Relaxed structures: ZnSn3O4

Hydrostatic pressure was applied to ZnSn3O4. The atoms and the lattice relaxed at each pressure.

ZnSn3O4 (P4mm), at 0.5 GPa, relaxed in rev-vdW-DF2 (VASP):
{"group": "P4mm", "cell": {"a": 3.864, "c": 9.258}, "sites": [["O", "2c", 0, 0.5, 0.5005], ["O", "2c", 0, 0.5, 0.985], ["Sn", "1a", 0, 0, 0.1054], ["Sn", "1a", 0, 0, 0.6236], ["Sn", "1b", 0.5, 0.5, 0.3731], ["Zn", "1b", 0.5, 0.5, 0.9269]]}

ZnSn3O4 (P4mm), at 1 GPa, relaxed in rev-vdW-DF2 (VASP):
{"group": "P4mm", "cell": {"a": 3.859, "c": 9.113}, "sites": [["O", "2c", 0, 0.5, 0.5017], ["O", "2c", 0, 0.5, 0.9836], ["Sn", "1a", 0, 0, 0.106], ["Sn", "1a", 0, 0, 0.6266], ["Sn", "1b", 0.5, 0.5, 0.3724], ["Zn", "1b", 0.5, 0.5, 0.9245]]}

ZnSn3O4 (P4mm), at 2 GPa, relaxed in rev-vdW-DF2 (VASP):
{"group": "P4mm", "cell": {"a": 3.85, "c": 8.889}, "sites": [["O", "2c", 0, 0.5, 0.5033], ["O", "2c", 0, 0.5, 0.9817], ["Sn", "1a", 0, 0, 0.1073], ["Sn", "1a", 0, 0, 0.6312], ["Sn", "1b", 0.5, 0.5, 0.3709], ["Zn", "1b", 0.5, 0.5, 0.9206]]}
